Relaxed structures: FeCo2Al3

In FeCo2Al3, every Fe atom was replaced by Mn, Ni or Cu. Each began in the structure of FeCo2Al3, and the atoms and the lattice relaxed within its symmetry.

FeCo2Al3 (I4/mmm), relaxed in r2SCAN (our DFT code):
{"group": "I4/mmm", "cell": {"a": 3.999, "c": 16.981}, "sites": [["Al", "4c", 0, 0.5, 0], ["Al", "8g", 0, 0.5, 0.1657], ["Co", "4e", 0, 0, 0.2503], ["Co", "4e", 0, 0, 0.4163], ["Fe", "4e", 0, 0, 0.0835]]}

FeCo2Al3 (I4/mmm), relaxed in PBEsol (our DFT code):
{"group": "I4/mmm", "cell": {"a": 3.996, "c": 16.98}, "sites": [["Al", "4c", 0, 0.5, 0], ["Al", "8g", 0, 0.5, 0.1659], ["Co", "4e", 0, 0, 0.2501], ["Co", "4e", 0, 0, 0.4161], ["Fe", "4e", 0, 0, 0.0833]]}

FeCo2Al3 (I4/mmm), relaxed in LDA (VASP):
{"group": "I4/mmm", "cell": {"a": 3.964, "c": 16.833}, "sites": [["Al", "4c", 0, 0.5, 0], ["Al", "8g", 0, 0.5, 0.1659], ["Co", "4e", 0, 0, 0.2501], ["Co", "4e", 0, 0, 0.4161], ["Fe", "4e", 0, 0, 0.0833]]}

FeCo2Al3 (I4/mmm), relaxed in HSE06 (our DFT code):
{"group": "I4/mmm", "cell": {"a": 3.982, "c": 16.9}, "sites": [["Al", "4c", 0, 0.5, 0], ["Al", "8g", 0, 0.5, 0.165], ["Co", "4e", 0, 0, 0.2506], ["Co", "4e", 0, 0, 0.4165], ["Fe", "4e", 0, 0, 0.0839]]}

MnCo2Al3 (I4/mmm), spin-polarized, relaxed in PBEsol (our DFT code):
{"group": "I4/mmm", "cell": {"a": 4.06, "c": 16.901}, "sites": [["Al", "4c", 0, 0.5, 0], ["Al", "8g", 0, 0.5, 0.1672], ["Co", "4e", 0, 0, 0.2486], ["Co", "4e", 0, 0, 0.4153], ["Mn", "4e", 0, 0, 0.08]]}

MnCo2Al3 (I4/mmm), spin-polarized, relaxed in LDA (VASP):
{"group": "I4/mmm", "cell": {"a": 4.021, "c": 16.745}, "sites": [["Al", "4c", 0, 0.5, 0], ["Al", "8g", 0, 0.5, 0.1668], ["Co", "4e", 0, 0, 0.2489], ["Co", "4e", 0, 0, 0.4154], ["Mn", "4e", 0, 0, 0.08]]}

NiCo2Al3 (I4/mmm), spin-polarized, relaxed in PBEsol (our DFT code):
{"group": "I4/mmm", "cell": {"a": 3.99, "c": 17.234}, "sites": [["Al", "4c", 0, 0.5, 0], ["Al", "8g", 0, 0.5, 0.1674], ["Co", "4e", 0, 0, 0.2515], ["Co", "4e", 0, 0, 0.4176], ["Ni", "4e", 0, 0, 0.0848]]}

NiCo2Al3 (I4/mmm), spin-polarized, relaxed in LDA (VASP) (doubtful):
{"group": "I4/mmm", "cell": {"a": 3.959, "c": 17.051}, "sites": [["Al", "4c", 0, 0.5, 0], ["Al", "8g", 0, 0.5, 0.1673], ["Co", "4e", 0, 0, 0.2515], ["Co", "4e", 0, 0, 0.4177], ["Ni", "4e", 0, 0, 0.0848]]}

CuCo2Al3 (I4/mmm), relaxed in PBEsol (our DFT code):
{"group": "I4/mmm", "cell": {"a": 4.011, "c": 17.547}, "sites": [["Al", "4c", 0, 0.5, 0], ["Al", "8g", 0, 0.5, 0.1697], ["Co", "4e", 0, 0, 0.2524], ["Co", "4e", 0, 0, 0.4172], ["Cu", "4e", 0, 0, 0.0875]]}

CuCo2Al3 (I4/mmm), relaxed in LDA (VASP):
{"group": "I4/mmm", "cell": {"a": 3.978, "c": 17.391}, "sites": [["Al", "4c", 0, 0.5, 0], ["Al", "8g", 0, 0.5, 0.1697], ["Co", "4e", 0, 0, 0.2524], ["Co", "4e", 0, 0, 0.4172], ["Cu", "4e", 0, 0, 0.0876]]}

CuCo2Al3 (I4/mmm), relaxed in HSE06 (our DFT code):
{"group": "I4/mmm", "cell": {"a": 3.998, "c": 17.604}, "sites": [["Al", "4c", 0, 0.5, 0], ["Al", "8g", 0, 0.5, 0.1696], ["Co", "4e", 0, 0, 0.2525], ["Co", "4e", 0, 0, 0.4172], ["Cu", "4e", 0, 0, 0.0881]]}
